Relaxed structures: In3Al3PSb5

One point defect at a time was put into In3Al3PSb5: P-on-Al antisite (site 2 of 3); P-on-Sb antisite (site 2 of 5); In-on-Sb antisite (site 2 of 5). The perfect cell has 36 atoms. Its lattice was held, and the atoms relaxed.

In3Al3PSb5 (P3m1), relaxed in MS-B86bl (VASP):
{"group": "P3m1", "cell": {"a": 4.437, "c": 21.95}, "sites": [["Al", "1a", 0, 0, 0.1646], ["Al", "1b", "1/3", "2/3", 0.0012], ["Al", "1b", "1/3", "2/3", 0.3284], ["In", "1a", 0, 0, 0.4977], ["In", "1a", 0, 0, 0.8289], ["In", "1b", "1/3", "2/3", 0.6772], ["P", "1a", 0, 0, 0.7113], ["Sb", "1a", 0, 0, 0.0414], ["Sb", "1a", 0, 0, 0.3682], ["Sb", "1b", "1/3", "2/3", 0.2051], ["Sb", "1b", "1/3", "2/3", 0.547], ["Sb", "1b", "1/3", "2/3", 0.8787]]}

In3Al3PSb5 (P3m1), relaxed in WC (SIESTA):
{"group": "P3m1", "cell": {"a": 4.416, "c": 21.854}, "sites": [["Al", "1a", 0, 0, 0.8355], ["Al", "1c", "2/3", "1/3", 0.6718], ["Al", "1c", "2/3", "1/3", 0.9987], ["In", "1a", 0, 0, 0.1715], ["In", "1a", 0, 0, 0.5024], ["In", "1c", "2/3", "1/3", 0.3223], ["P", "1a", 0, 0, 0.289], ["Sb", "1a", 0, 0, 0.632], ["Sb", "1a", 0, 0, 0.9586], ["Sb", "1c", "2/3", "1/3", 0.1211], ["Sb", "1c", "2/3", "1/3", 0.4524], ["Sb", "1c", "2/3", "1/3", 0.7951]]}

A neutral P-on-Al antisite (site 2 of 3) in In3Al3PSb5 (P3m1), 36-atom cell, relaxed in r2SCAN (VASP):
{"group": "P31m", "cell": {"a": 7.641, "c": 21.86}, "sites": [["Al", "2b", "1/3", "2/3", 0.1633], ["Al", "3c", 0, 0.3332, 0.3281], ["Al", "3c", 0, 0.3343, 0.0014], ["In", "1a", 0, 0, 0.498], ["In", "1a", 0, 0, 0.8282], ["In", "2b", "1/3", "2/3", 0.4976], ["In", "2b", "1/3", "2/3", 0.8291], ["In", "3c", 0, 0.3338, 0.6778], ["P", "1a", 0, 0, 0.165], ["P", "1a", 0, 0, 0.7112], ["P", "2b", "1/3", "2/3", 0.7119], ["Sb", "1a", 0, 0, 0.0412], ["Sb", "1a", 0, 0, 0.3677], ["Sb", "2b", "1/3", "2/3", 0.0411], ["Sb", "2b", "1/3", "2/3", 0.3675], ["Sb", "3c", 0, 0.3323, 0.8794], ["Sb", "3c", 0, 0.3337, 0.5474], ["Sb", "3c", 0, 0.3396, 0.205]]}

A neutral P-on-Al antisite (site 2 of 3) in In3Al3PSb5 (P3m1), 36-atom cell, relaxed in PBEsol (VASP):
{"group": "P31m", "cell": {"a": 7.613, "c": 21.764}, "sites": [["Al", "2b", "1/3", "2/3", 0.8366], ["Al", "3c", 0, 0.6659, 0.9986], ["Al", "3c", 0, 0.6674, 0.6717], ["In", "1a", 0, 0, 0.1723], ["In", "1a", 0, 0, 0.5015], ["In", "2b", "1/3", "2/3", 0.171], ["In", "2b", "1/3", "2/3", 0.5024], ["In", "3c", 0, 0.666, 0.3221], ["P", "1a", 0, 0, 0.2894], ["P", "1a", 0, 0, 0.835], ["P", "2b", "1/3", "2/3", 0.2884], ["Sb", "1a", 0, 0, 0.6315], ["Sb", "1a", 0, 0, 0.9585], ["Sb", "2b", "1/3", "2/3", 0.6324], ["Sb", "2b", "1/3", "2/3", 0.959], ["Sb", "3c", 0, 0.6628, 0.795], ["Sb", "3c", 0, 0.666, 0.4525], ["Sb", "3c", 0, 0.6681, 0.121]]}

A neutral P-on-Al antisite (site 2 of 3) in In3Al3PSb5 (P3m1), 36-atom cell, relaxed in MS-B86bl (VASP):
{"group": "P31m", "cell": {"a": 7.684, "c": 21.95}, "sites": [["Al", "2b", "1/3", "2/3", 0.1636], ["Al", "3c", 0, 0.6658, 0.0016], ["Al", "3c", 0, 0.6672, 0.3282], ["In", "1a", 0, 0, 0.498], ["In", "1a", 0, 0, 0.8285], ["In", "2b", "1/3", "2/3", 0.4975], ["In", "2b", "1/3", "2/3", 0.8298], ["In", "3c", 0, 0.6666, 0.6773], ["P", "1a", 0, 0, 0.1649], ["P", "1a", 0, 0, 0.7112], ["P", "2b", "1/3", "2/3", 0.712], ["Sb", "1a", 0, 0, 0.0416], ["Sb", "1a", 0, 0, 0.3682], ["Sb", "2b", "1/3", "2/3", 0.0412], ["Sb", "2b", "1/3", "2/3", 0.3674], ["Sb", "3c", 0, 0.6616, 0.205], ["Sb", "3c", 0, 0.6662, 0.5468], ["Sb", "3c", 0, 0.668, 0.8792]]}

A neutral P-on-Al antisite (site 2 of 3) in In3Al3PSb5 (P3m1), 36-atom cell, relaxed in WC (SIESTA):
{"group": "P31m", "cell": {"a": 7.649, "c": 21.854}, "sites": [["Al", "2b", "1/3", "2/3", 0.1635], ["Al", "3c", 0, 0.6657, 0.0016], ["Al", "3c", 0, 0.6672, 0.3282], ["In", "1a", 0, 0, 0.4981], ["In", "1a", 0, 0, 0.8283], ["In", "2b", "1/3", "2/3", 0.4974], ["In", "2b", "1/3", "2/3", 0.8292], ["In", "3c", 0, 0.6661, 0.6777], ["P", "1a", 0, 0, 0.165], ["P", "1a", 0, 0, 0.7108], ["P", "2b", "1/3", "2/3", 0.7116], ["Sb", "1a", 0, 0, 0.0409], ["Sb", "1a", 0, 0, 0.368], ["Sb", "2b", "1/3", "2/3", 0.0411], ["Sb", "2b", "1/3", "2/3", 0.3673], ["Sb", "3c", 0, 0.661, 0.2051], ["Sb", "3c", 0, 0.6661, 0.5474], ["Sb", "3c", 0, 0.6678, 0.8793]]}

A neutral P-on-Sb antisite (site 2 of 5) in In3Al3PSb5 (P3m1), 36-atom cell, relaxed in r2SCAN (VASP):
{"group": "P31m", "cell": {"a": 7.641, "c": 21.86}, "sites": [["Al", "1a", 0, 0, 0.1635], ["Al", "2b", "1/3", "2/3", 0.1682], ["Al", "3c", 0, 0.3072, 0.3319], ["Al", "3c", 0, 0.3354, 0.0019], ["In", "1a", 0, 0, 0.4874], ["In", "1a", 0, 0, 0.8299], ["In", "2b", "1/3", "2/3", 0.4974], ["In", "2b", "1/3", "2/3", 0.827], ["In", "3c", 0, 0.3301, 0.6753], ["P", "1a", 0, 0, 0.3666], ["P", "1a", 0, 0, 0.7122], ["P", "2b", "1/3", "2/3", 0.7092], ["Sb", "1a", 0, 0, 0.0406], ["Sb", "2b", "1/3", "2/3", 0.0441], ["Sb", "2b", "1/3", "2/3", 0.3678], ["Sb", "3c", 0, 0.327, 0.5445], ["Sb", "3c", 0, 0.3286, 0.208], ["Sb", "3c", 0, 0.3356, 0.879]]}

A neutral P-on-Sb antisite (site 2 of 5) in In3Al3PSb5 (P3m1), 36-atom cell, relaxed in PBEsol (VASP):
{"group": "P31m", "cell": {"a": 7.613, "c": 21.764}, "sites": [["Al", "1a", 0, 0, 0.8368], ["Al", "2b", "1/3", "2/3", 0.8314], ["Al", "3c", 0, 0.6641, 0.9982], ["Al", "3c", 0, 0.6928, 0.6677], ["In", "1a", 0, 0, 0.1703], ["In", "1a", 0, 0, 0.5127], ["In", "2b", "1/3", "2/3", 0.1738], ["In", "2b", "1/3", "2/3", 0.5024], ["In", "3c", 0, 0.6701, 0.3244], ["P", "1a", 0, 0, 0.2881], ["P", "1a", 0, 0, 0.633], ["P", "2b", "1/3", "2/3", 0.2915], ["Sb", "1a", 0, 0, 0.9599], ["Sb", "2b", "1/3", "2/3", 0.632], ["Sb", "2b", "1/3", "2/3", 0.9557], ["Sb", "3c", 0, 0.664, 0.1214], ["Sb", "3c", 0, 0.6717, 0.7918], ["Sb", "3c", 0, 0.6735, 0.4553]]}

A neutral P-on-Sb antisite (site 2 of 5) in In3Al3PSb5 (P3m1), 36-atom cell, relaxed in MS-B86bl (VASP):
{"group": "P31m", "cell": {"a": 7.684, "c": 21.95}, "sites": [["Al", "1a", 0, 0, 0.1633], ["Al", "2b", "1/3", "2/3", 0.1684], ["Al", "3c", 0, 0.6644, 0.0017], ["Al", "3c", 0, 0.6931, 0.3321], ["In", "1a", 0, 0, 0.4884], ["In", "1a", 0, 0, 0.8302], ["In", "2b", "1/3", "2/3", 0.4974], ["In", "2b", "1/3", "2/3", 0.8267], ["In", "3c", 0, 0.6699, 0.6755], ["P", "1a", 0, 0, 0.367], ["P", "1a", 0, 0, 0.7122], ["P", "2b", "1/3", "2/3", 0.7089], ["Sb", "1a", 0, 0, 0.0401], ["Sb", "2b", "1/3", "2/3", 0.044], ["Sb", "2b", "1/3", "2/3", 0.368], ["Sb", "3c", 0, 0.664, 0.8785], ["Sb", "3c", 0, 0.6716, 0.208], ["Sb", "3c", 0, 0.6723, 0.5445]]}

A neutral P-on-Sb antisite (site 2 of 5) in In3Al3PSb5 (P3m1), 36-atom cell, relaxed in WC (SIESTA):
{"group": "P31m", "cell": {"a": 7.649, "c": 21.854}, "sites": [["Al", "1a", 0, 0, 0.1633], ["Al", "2b", "1/3", "2/3", 0.1686], ["Al", "3c", 0, 0.6642, 0.0021], ["Al", "3c", 0, 0.6921, 0.332], ["In", "1a", 0, 0, 0.4871], ["In", "1a", 0, 0, 0.8301], ["In", "2b", "1/3", "2/3", 0.4972], ["In", "2b", "1/3", "2/3", 0.8267], ["In", "3c", 0, 0.6699, 0.6754], ["P", "1a", 0, 0, 0.3666], ["P", "1a", 0, 0, 0.712], ["P", "2b", "1/3", "2/3", 0.7086], ["Sb", "1a", 0, 0, 0.0402], ["Sb", "2b", "1/3", "2/3", 0.0444], ["Sb", "2b", "1/3", "2/3", 0.3676], ["Sb", "3c", 0, 0.6641, 0.879], ["Sb", "3c", 0, 0.6716, 0.2081], ["Sb", "3c", 0, 0.6734, 0.5446]]}

A neutral In-on-Sb antisite (site 2 of 5) in In3Al3PSb5 (P3m1), 36-atom cell, relaxed in r2SCAN (VASP):
{"group": "P31m", "cell": {"a": 7.641, "c": 21.86}, "sites": [["Al", "1a", 0, 0, 0.165], ["Al", "2b", "1/3", "2/3", 0.1628], ["Al", "3c", 0, 0.3322, 0.0012], ["Al", "3c", 0, 0.3334, 0.3265], ["In", "1a", 0, 0, 0.3682], ["In", "1a", 0, 0, 0.4928], ["In", "1a", 0, 0, 0.8276], ["In", "2b", "1/3", "2/3", 0.4993], ["In", "2b", "1/3", "2/3", 0.8293], ["In", "3c", 0, 0.3353, 0.6782], ["P", "1a", 0, 0, 0.7112], ["P", "2b", "1/3", "2/3", 0.7129], ["Sb", "1a", 0, 0, 0.0421], ["Sb", "2b", "1/3", "2/3", 0.0403], ["Sb", "2b", "1/3", "2/3", 0.3693], ["Sb", "3c", 0, 0.3289, 0.5491], ["Sb", "3c", 0, 0.3319, 0.8794], ["Sb", "3c", 0, 0.3361, 0.2039]]}

A neutral In-on-Sb antisite (site 2 of 5) in In3Al3PSb5 (P3m1), 36-atom cell, relaxed in PBEsol (VASP):
{"group": "P31m", "cell": {"a": 7.613, "c": 21.764}, "sites": [["Al", "1a", 0, 0, 0.8343], ["Al", "2b", "1/3", "2/3", 0.8371], ["Al", "3c", 0, 0.6673, 0.6728], ["Al", "3c", 0, 0.6681, 0.9989], ["In", "1a", 0, 0, 0.1733], ["In", "1a", 0, 0, 0.5073], ["In", "1a", 0, 0, 0.6319], ["In", "2b", "1/3", "2/3", 0.1712], ["In", "2b", "1/3", "2/3", 0.5007], ["In", "3c", 0, 0.6646, 0.3216], ["P", "1a", 0, 0, 0.2898], ["P", "2b", "1/3", "2/3", 0.2878], ["Sb", "1a", 0, 0, 0.9577], ["Sb", "2b", "1/3", "2/3", 0.6303], ["Sb", "2b", "1/3", "2/3", 0.9598], ["Sb", "3c", 0, 0.6636, 0.7957], ["Sb", "3c", 0, 0.6683, 0.121], ["Sb", "3c", 0, 0.6715, 0.4509]]}

A neutral In-on-Sb antisite (site 2 of 5) in In3Al3PSb5 (P3m1), 36-atom cell, relaxed in MS-B86bl (VASP):
{"group": "P31m", "cell": {"a": 7.684, "c": 21.95}, "sites": [["Al", "1a", 0, 0, 0.1656], ["Al", "2b", "1/3", "2/3", 0.163], ["Al", "3c", 0, 0.6667, 0.3269], ["Al", "3c", 0, 0.6682, 0.0013], ["In", "1a", 0, 0, 0.3692], ["In", "1a", 0, 0, 0.4935], ["In", "1a", 0, 0, 0.8267], ["In", "2b", "1/3", "2/3", 0.4986], ["In", "2b", "1/3", "2/3", 0.83], ["In", "3c", 0, 0.6642, 0.6777], ["P", "1a", 0, 0, 0.7102], ["P", "2b", "1/3", "2/3", 0.7131], ["Sb", "1a", 0, 0, 0.0424], ["Sb", "2b", "1/3", "2/3", 0.0402], ["Sb", "2b", "1/3", "2/3", 0.3692], ["Sb", "3c", 0, 0.6638, 0.2042], ["Sb", "3c", 0, 0.6691, 0.8792], ["Sb", "3c", 0, 0.6703, 0.5486]]}

A neutral In-on-Sb antisite (site 2 of 5) in In3Al3PSb5 (P3m1), 36-atom cell, relaxed in WC (SIESTA):
{"group": "P31m", "cell": {"a": 7.649, "c": 21.854}, "sites": [["Al", "1a", 0, 0, 0.1658], ["Al", "2b", "1/3", "2/3", 0.1629], ["Al", "3c", 0, 0.6662, 0.327], ["Al", "3c", 0, 0.6681, 0.0015], ["In", "1a", 0, 0, 0.3671], ["In", "1a", 0, 0, 0.4918], ["In", "1a", 0, 0, 0.8272], ["In", "2b", "1/3", "2/3", 0.4992], ["In", "2b", "1/3", "2/3", 0.8293], ["In", "3c", 0, 0.6647, 0.6784], ["P", "1a", 0, 0, 0.7104], ["P", "2b", "1/3", "2/3", 0.7123], ["Sb", "1a", 0, 0, 0.0425], ["Sb", "2b", "1/3", "2/3", 0.0402], ["Sb", "2b", "1/3", "2/3", 0.3694], ["Sb", "3c", 0, 0.6635, 0.2041], ["Sb", "3c", 0, 0.6684, 0.8794], ["Sb", "3c", 0, 0.6721, 0.5491]]}
